Orthorhombic KIn2 from first principles

This crystal was built from CsHg2 (Imma) by replacing Hg by In, then replacing Cs by K.

How was it computed?
We optimised the atoms and lattice with plane-wave r2SCAN, keeping the symmetry. For comparison we relaxed it with the hybrid HSE06 and PBEsol.

Computing times, on virtual CPUs of a shared Intel Xeon server
Method | k-points | One run
r2SCAN | 8×8×8 | 2.6 min on 1 CPU
PBEsol | 8×8×8 | 99 s on 1 CPU
HSE06 | 7×7×7 | 62 s on 8 CPUs
One run is the wall time to compute the 6-atom cell from scratch, at fixed geometry with those k-points, plus any analysis of its bands, orbitals and charges, which differs between methods.

HSE06 tends to make a metal's bands too wide and its moments too large, so a GGA is often nearer to measurement. The density of states is a broadened average over interpolated bands, and can be 20% or more from the value at the Fermi level itself.

What does the calculation predict?
Property | r2SCAN | HSE06 | PBEsol
Formation energy (eV/atom) | −0.271 | −0.173 | −0.160
Volume per atom (Å³) | 31.88 | 32.41 | 31.00
Bulk modulus (GPa) | n/a | 23 | 24
Density of states at E_F (states/eV per atom) | 0.57 | 0.53 | 0.59
Shear modulus (GPa) | n/a | 11 | 11
Debye temperature from elasticity (K) | n/a | 162 | 164
Highest phonon at Γ (cm⁻¹) | 131 | 128 | 130

It has no band gap in r2SCAN, and the states at the Fermi level are mainly In p. It has none in HSE06 either. The machine-learned potential PET-OMat-S has no result, as it relaxes the parent to another structure.

What is known of its stability?
At 0 K, r2SCAN finds no imaginary vibration at the zone centre.

Where are the atoms?
{"space_group": "Imma (No. 74)", "abc_angstrom": [5.092, 8.674, 8.662], "angles": [90, 90, 90], "sites": [["K", "4e", 0, 0.75, 0.07], ["In", "8h", 0, 0.073, 0.3401]]}